Computed properties of SnV2Te4 (C2/m)

SnV2Te4 was modelled from TiV2Te4 (C2/m) by replacing Ti by Zr, then replacing Zr by Sn.

PBEsol: plane-wave DFT (GPAW), gave the structure
PET-OMat-S: machine-learned potential, relaxed for itself
r2SCAN: meta-GGA DFT (VASP), at the PBEsol geometry

Computing times, on virtual CPUs of a shared Intel Xeon server
Method | k-points | One run
PBEsol (GPAW) | 10×7×10 | 5.9 min on 8 CPUs
r2SCAN (VASP) | 10×7×10 | not given
HSE06 (VASP) | 6×4×6 | not given
PET-OMat-S | n/a | under 1 s on 1 CPU
PBEsol+DMFT (w2dynamics) | 10×6×10 | not given
One run is the wall time to compute the 7-atom cell from scratch, at fixed geometry with those k-points, plus any analysis of its bands, orbitals and charges, which differs between methods. DMFT's k-points and times are for primitive cells, which can have fewer atoms, and one run covers its bands and all the iterations of its loop.

The cell's proportions changed by 37% as it relaxed. A machine-learned potential finds that this structure, once disturbed, distorts and gains at least 7 meV per atom. The density of states is a broadened average over interpolated bands, and can be 20% or more from the value at the Fermi level itself.

The crystal is monoclinic (C2/m). Its primitive cell in POSCAR format:
SnV2Te4
1.0
0 3.5741 0
-3.5335 0 5.1982
8.5828 -1.7871 0.931
Sn V Te
1 2 4
Direct
0 0 0
0.2565 0.1837 0.5129
0.7435 0.8163 0.487
0.121 0.7502 0.2421
0.879 0.2498 0.7579
0.3352 0.6838 0.6704
0.6648 0.3162 0.3296

Method | Formation energy (eV/atom) | Volume per atom (Å³) | Bulk modulus (GPa) | Density of states at E_F (states/eV per atom)
PBEsol | −0.296 | 24.46 | n/a | 0.57
PET-OMat-S | −0.281 | 26.32 | 33 | n/a
r2SCAN | n/a | n/a | n/a | 0.48

It has no band gap in PBEsol, and the states at the Fermi level are mainly V d. Dynamical mean-field theory (PBEsol+DMFT in w2dynamics; U = 4.9 eV and J = 0.64 eV on V d; a static U of 2 eV on Te p) describes the paramagnet at 600 K. Such results depend on U and J, and some true Mott insulators stay metals. The paramagnet is a Fermi liquid. It has a mass enhancement of 1.6 and no large unscreened d moment.

At 0 K, PET-OMat-S finds it unstable, with imaginary vibration in a supercell of 28 atoms (down to 53i cm⁻¹).